Relaxed structures: Na3Sb

One point defect at a time was put into Na3Sb: Na vacancy (11-fold site); Cu interstitial. The perfect cell has 24 atoms. Its lattice was held, and the atoms relaxed.

A neutral Na vacancy (11-fold site) in Na3Sb (P63/mmc), 24-atom cell, spin-polarized, relaxed in r2SCAN (VASP):
{"group": "P31m", "cell": {"a": 9.225, "c": 9.487}, "sites": [["Na", "1a", 0, 0, 0.603], ["Na", "2b", "1/3", "2/3", 0.5808], ["Na", "2b", "1/3", "2/3", 0.915], ["Na", "3c", 0, 0.3029, 0.0685], ["Na", "3c", 0, 0.3307, 0.4118], ["Na", "3c", 0, 0.6625, 0.2541], ["Na", "3c", 0, 0.6897, 0.7698], ["Sb", "1a", 0, 0, 0.2622], ["Sb", "2b", "1/3", "2/3", 0.2444], ["Sb", "3c", 0, 0.3538, 0.7415]]}

A neutral Na vacancy (11-fold site) in Na3Sb (P63/mmc), 24-atom cell, spin-polarized, relaxed in PBEsol (VASP):
{"group": "P31m", "cell": {"a": 9.209, "c": 9.461}, "sites": [["Na", "1a", 0, 0, 0.6033], ["Na", "2b", "1/3", "2/3", 0.5793], ["Na", "2b", "1/3", "2/3", 0.9146], ["Na", "3c", 0, 0.302, 0.0672], ["Na", "3c", 0, 0.33, 0.4128], ["Na", "3c", 0, 0.6616, 0.2538], ["Na", "3c", 0, 0.6888, 0.772], ["Sb", "1a", 0, 0, 0.2619], ["Sb", "2b", "1/3", "2/3", 0.2439], ["Sb", "3c", 0, 0.3539, 0.7414]]}

A neutral Cu interstitial in Na3Sb (P63/mmc), 24-atom cell, spin-polarized, relaxed in r2SCAN (VASP):
{"group": "P3", "cell": {"a": 9.225, "c": 9.487}, "sites": [["Cu", "1b", "1/3", "2/3", 0.7193], ["Na", "1a", 0, 0, 0.2654], ["Na", "1a", 0, 0, 0.6946], ["Na", "1b", "1/3", "2/3", 0.0222], ["Na", "1b", "1/3", "2/3", 0.3437], ["Na", "1c", "2/3", "1/3", 0.1951], ["Na", "1c", "2/3", "1/3", 0.715], ["Na", "3d", 0.0001, 0.3336, 0.8876], ["Na", "3d", 0.0405, 0.3614, 0.5547], ["Na", "3d", 0.3184, 0.3127, 0.0687], ["Na", "3d", 0.3492, 0.3098, 0.4033], ["Sb", "3d", 0.0107, 0.3488, 0.2206], ["Sb", "3d", 0.0343, 0.6612, 0.7344]]}

A neutral Cu interstitial in Na3Sb (P63/mmc), 24-atom cell, spin-polarized, relaxed in PBEsol (VASP):
{"group": "P3", "cell": {"a": 9.209, "c": 9.461}, "sites": [["Cu", "1b", "1/3", "2/3", 0.7183], ["Na", "1a", 0, 0, 0.2744], ["Na", "1a", 0, 0, 0.7281], ["Na", "1b", "1/3", "2/3", 0.036], ["Na", "1b", "1/3", "2/3", 0.3638], ["Na", "1c", "2/3", "1/3", 0.1666], ["Na", "1c", "2/3", "1/3", 0.7101], ["Na", "3d", 0.0367, 0.3546, 0.5555], ["Na", "3d", 0.3011, 0.2973, 0.0628], ["Na", "3d", 0.3452, 0.0001, 0.8887], ["Na", "3d", 0.3733, 0.3222, 0.3968], ["Sb", "3d", 0.0111, 0.3466, 0.2225], ["Sb", "3d", 0.0374, 0.6653, 0.7292]]}
